Relaxed structures: MnFe2Ga

Films of MnFe2Ga with (110) faces were cut to different thicknesses. Each has the bulk's composition, and bare surfaces. The in-plane lattice was held at the bulk's, and all atoms relaxed.

MnFe2Ga (Fm-3m), spin-polarized, not the ground state, relaxed in PBEsol:
{"group": "Fm-3m", "cell": {"a": 5.612}, "sites": [["Fe", "8c", 0.25, 0.25, 0.25], ["Ga", "4b", 0, 0, 0.5], ["Mn", "4a", 0, 0, 0]]}

The (110) surface of MnFe2Ga (Fm-3m), 6.0 Å film, spin-polarized, not the ground state, relaxed in PBEsol:
12
Lattice="3.9686 0 0 0 5.6125 0 0 0 16.9686" pbc="T T F"
Ga 1.984 0 6.269
Fe 0 1.444 6.517
Fe 0 4.169 6.517
Mn 1.984 2.806 6.657
Mn 0 0 8.484
Fe 1.984 1.323 8.484
Ga 0 2.806 8.484
Fe 1.984 4.29 8.484
Mn 1.984 2.806 10.312
Fe 0 1.444 10.452
Fe 0 4.169 10.452
Ga 1.984 0 10.7

The (110) surface of MnFe2Ga (Fm-3m), 7.9 Å film, spin-polarized, not the ground state, relaxed in PBEsol:
16
Lattice="3.9686 0 0 0 5.6125 0 0 0 18.953" pbc="T T F"
Ga 1.984 0 6.279
Fe 0 1.445 6.569
Mn 1.984 2.806 6.55
Fe 0 4.167 6.569
Fe 1.984 1.397 8.425
Fe 1.984 4.215 8.425
Mn 0 0 8.497
Ga 0 2.806 8.553
Ga 1.984 0 10.4
Fe 0 1.409 10.528
Mn 1.984 2.806 10.456
Fe 0 4.203 10.528
Mn 0 0 12.403
Fe 1.984 1.361 12.384
Fe 1.984 4.251 12.384
Ga 0 2.806 12.674
